Relaxed structures: SrMgAl4

In SrMgAl4, a fraction x of the Mg atoms was replaced by Cd. Every composition used one cell of 12 atoms with 2 of these sites, and the atoms and the lattice relaxed.

SrMgAl4 (Cmmm), relaxed in PBEsol (our DFT code):
{"group": "Cmmm", "cell": {"a": 4.629, "b": 7.978, "c": 7.108}, "sites": [["Al", "8n", 0, 0.333, 0.2959], ["Mg", "2d", 0, 0, 0.5], ["Sr", "2a", 0, 0, 0]]}

SrMgAl4 (Cmmm), relaxed in BEEF-vdW (VASP):
{"group": "Cmmm", "cell": {"a": 4.669, "b": 8.013, "c": 7.208}, "sites": [["Al", "8n", 0, 0.3327, 0.2998], ["Mg", "2d", 0, 0, 0.5], ["Sr", "2a", 0, 0, 0]]}

SrMgAl4 (Cmmm), relaxed in r2SCAN (our DFT code):
{"group": "Cmmm", "cell": {"a": 4.619, "b": 7.969, "c": 7.312}, "sites": [["Al", "8n", 0, 0.333, 0.3023], ["Mg", "2d", 0, 0, 0.5], ["Sr", "2a", 0, 0, 0]]}

SrMgAl4 (Cmmm), relaxed in HSE06 (our DFT code):
{"group": "Cmmm", "cell": {"a": 4.632, "b": 7.982, "c": 7.284}, "sites": [["Al", "8n", 0, 0.3329, 0.2982], ["Mg", "2d", 0, 0, 0.5], ["Sr", "2a", 0, 0, 0]]}

SrMgAl4 (Cmmm), relaxed in HISS (our DFT code):
{"group": "Cmmm", "cell": {"a": 4.603, "b": 7.966, "c": 7.315}, "sites": [["Al", "8n", 0, 0.3332, 0.2975], ["Mg", "2d", 0, 0, 0.5], ["Sr", "2a", 0, 0, 0]]}

Sr2MgCdAl8 (Immm), relaxed in BEEF-vdW (VASP):
{"group": "Immm", "cell": {"a": 4.71, "b": 8.076, "c": 14.302}, "sites": [["Al", "8l", 0, 0.3316, 0.1017], ["Al", "8l", 0, 0.3341, 0.3993], ["Cd", "2c", 0, 0, 0.5], ["Mg", "2a", 0, 0, 0], ["Sr", "4i", 0, 0, 0.2504]]}

Sr2MgCdAl8 (Immm), relaxed in r2SCAN (our DFT code):
{"group": "Immm", "cell": {"a": 4.663, "b": 8.012, "c": 14.472}, "sites": [["Al", "8l", 0, 0.3321, 0.0998], ["Al", "8l", 0, 0.3334, 0.4011], ["Cd", "2c", 0, 0, 0.5], ["Mg", "2a", 0, 0, 0], ["Sr", "4i", 0, 0, 0.2504]]}

Sr2MgCdAl8 (Immm), relaxed in HSE06 (our DFT code):
{"group": "Immm", "cell": {"a": 4.656, "b": 8.005, "c": 14.504}, "sites": [["Al", "8l", 0, 0.3323, 0.104], ["Al", "8l", 0, 0.3332, 0.3982], ["Cd", "2c", 0, 0, 0.5], ["Mg", "2a", 0, 0, 0], ["Sr", "4i", 0, 0, 0.25]]}

Sr2MgCdAl8 (Immm), relaxed in HISS (our DFT code):
{"group": "Immm", "cell": {"a": 4.563, "b": 8.059, "c": 14.605}, "sites": [["Al", "8l", 0, 0.334, 0.1064], ["Al", "8l", 0, 0.3342, 0.3984], ["Cd", "2c", 0, 0, 0.5], ["Mg", "2a", 0, 0, 0], ["Sr", "4i", 0, 0, 0.2497]]}

SrCdAl4 (Cmmm), relaxed in PBEsol (our DFT code):
{"group": "Cmmm", "cell": {"a": 4.682, "b": 7.983, "c": 7.013}, "sites": [["Al", "8n", 0, 0.3326, 0.2916], ["Cd", "2d", 0, 0, 0.5], ["Sr", "2a", 0, 0, 0]]}

SrCdAl4 (Cmmm), relaxed in BEEF-vdW (VASP):
{"group": "Cmmm", "cell": {"a": 4.738, "b": 8.083, "c": 7.14}, "sites": [["Al", "8n", 0, 0.3327, 0.2934], ["Cd", "2d", 0, 0, 0.5], ["Sr", "2a", 0, 0, 0]]}

SrCdAl4 (Cmmm), relaxed in r2SCAN (our DFT code):
{"group": "Cmmm", "cell": {"a": 4.698, "b": 7.992, "c": 7.213}, "sites": [["Al", "8n", 0, 0.3324, 0.2983], ["Cd", "2d", 0, 0, 0.5], ["Sr", "2a", 0, 0, 0]]}

SrCdAl4 (Cmmm), relaxed in HISS (our DFT code):
{"group": "Cmmm", "cell": {"a": 4.588, "b": 8.034, "c": 7.295}, "sites": [["Al", "8n", 0, 0.3339, 0.2879], ["Cd", "2d", 0, 0, 0.5], ["Sr", "2a", 0, 0, 0]]}
